Magnetic moments of CrFePbO5 (C2/m)

The starting structure is that of PbBiVO5 (C2/m), with V replaced by Cr, and Bi replaced by Fe.

VASP relaxed the atoms and the lattice in PBE+U, with PBE PAW potentials (O, Cr_pv, Fe_pv, Pb_d), a 520 eV cutoff, Gaussian smearing of 0.05 eV, U = 3.7 eV on Cr d, U = 5.3 eV on Fe d and 5×5×3 k-points along the computed cell's own vectors. r2SCAN was run once at that geometry, with no U, from the same starting spins. Its potential for Cr has the 3p shell in the core. The spins are collinear and spin–orbit coupling is left out, so no moment has an orbital part. An atom's moment is the part within a sphere round it, so the atoms' moments needn't add up to the cell's. In a test, such moments on V to Ni lay typically 0.2 to 0.4 μB from measured ordered moments. In a test, a search of spin orders like the one below ended with antiparallel spins for three in four known antiferromagnets, and with parallel ones for seven in eight ferromagnets.

Computing times, on virtual CPUs of a shared Intel Xeon server
Method | k-points | Work | Runs | Total CPU time
PBE+U (VASP) | 5×5×3 | 1 cell of 16 atoms, relaxed | 14 | 14 h
r2SCAN (VASP) | 5×5×3 | 1 cell of 16 atoms, fixed geometry | 1 | 91 min
A total includes any relaxation, mostly from another method's geometry, and further runs for band edges, spin states, other properties or references, whose cells and meshes can differ.

A machine-learned potential finds that the relaxed structure, once disturbed, distorts and gains about 34 meV per atom or more. The atoms moved far, or the cell changed much in shape, as it relaxed. So its bonds may not be those of the starting structure. The PBE+U formation energy is against the pure elements, each relaxed by the same method but with no U on Cr or Fe. It includes the fitted corrections of Wang et al. (2021) that the Materials Project uses: −0.687 eV for each O, −1.999 eV for each Cr and −2.256 eV for each Fe. In a test on known compounds, such values lay typically 0.05 eV per atom from measured enthalpies, and over 0.18 in one case of ten. It doesn't show whether the crystal is stable against other compounds.

The crystal is monoclinic (C2/m). Its 16-atom cell in extended XYZ format, in Å:
16
Lattice="7.0698 -2.8048 -0.0057 7.0698 2.8048 -0.0057 -2.8082 0 6.808" pbc="T T T"
O 7.07 1.355 -0.006
O 7.07 -1.355 -0.006
O 1.983 0 4.906
O 9.348 0 1.891
O 6.787 -1.436 5.365
O 4.545 -1.436 1.432
O 0.085 0 3.01
O 11.246 0 3.786
O 6.787 1.436 5.365
O 4.545 1.436 1.432
Cr 10.967 0 2.156
Cr 0.364 0 4.641
Fe 5.465 0 5.901
Fe 5.867 0 0.896
Pb 9.846 0 5.722
Pb 1.485 0 1.075

Spin moments in μB, in the same order of atoms:
PBE+U: 0.06 0.06 0.00 0.00 0.00 0.00 0.00 0.00 0.00 0.00 0.12 0.12 3.71 3.71 0.01 0.01
r2SCAN: 0.14 0.14 0.02 0.02 0.02 0.02 0.01 0.01 0.02 0.02 0.05 0.05 3.62 3.62 0.01 0.01

Net spin moment of the 16-atom cell: PBE+U gives 8.00 μB, r2SCAN gives 7.99 μB
Formation energy: PBE+U gives −1.638 eV/atom
Volume: PBE+U gives 16.87 Å³ per atom

In PBE+U the state given has parallel spins, and a gap at the computed k-points. Its spins started with sizes of 4 μB on Cr and 5 μB on Fe. The crystal was first relaxed from a start with parallel spins, and one other pattern of signs was then tried at that geometry. The first state is the one given. The other had antiparallel spins that cancel, and lay 6 meV per atom of Fe above it. So small a difference leaves the true order open. The relaxation kept the symmetry of the atoms and their starting spins. Any distortions of under 0.02 Å were then averaged out.